Relaxed structures: ScInN2

Biaxial strain was applied to ScInN2 in the (0001) plane. Positive strain is tensile. The atoms and the rest of the lattice relaxed, so that the only stress is the imposed one.

ScInN2 (P3m1), +1.2% biaxial strain in the (0001) plane, relaxed in PBEsol (Quantum ESPRESSO):
{"group": "P3m1", "cell": {"a": 3.572, "c": 5.351}, "sites": [["In", "1c", "2/3", "1/3", 0.9933], ["N", "1a", 0, 0, 0.8787], ["N", "1c", "2/3", "1/3", 0.4007], ["Sc", "1a", 0, 0, 0.4874]]}

ScInN2 (P3m1), +2.4% biaxial strain in the (0001) plane, relaxed in PBEsol (Quantum ESPRESSO):
{"group": "P3m1", "cell": {"a": 3.615, "c": 5.226}, "sites": [["In", "1c", "2/3", "1/3", 0.9872], ["N", "1a", 0, 0, 0.8842], ["N", "1c", "2/3", "1/3", 0.406], ["Sc", "1a", 0, 0, 0.4825]]}

ScInN2 (P3m1), +3.6% biaxial strain in the (0001) plane, relaxed in PBEsol (Quantum ESPRESSO):
{"group": "P3m1", "cell": {"a": 3.657, "c": 4.706}, "sites": [["In", "1c", "2/3", "1/3", 0.9431], ["N", "1a", 0, 0, 0.9346], ["N", "1c", "2/3", "1/3", 0.4377], ["Sc", "1a", 0, 0, 0.4446]]}

ScInN2 (P3m1), +3.6% biaxial strain in the (0001) plane, other dimensions held, relaxed in PBEsol (Quantum ESPRESSO):
{"group": "P3m1", "cell": {"a": 3.657, "c": 5.448}, "sites": [["In", "1c", "2/3", "1/3", 0.994], ["N", "1a", 0, 0, 0.8774], ["N", "1c", "2/3", "1/3", 0.4001], ["Sc", "1a", 0, 0, 0.4885]]}
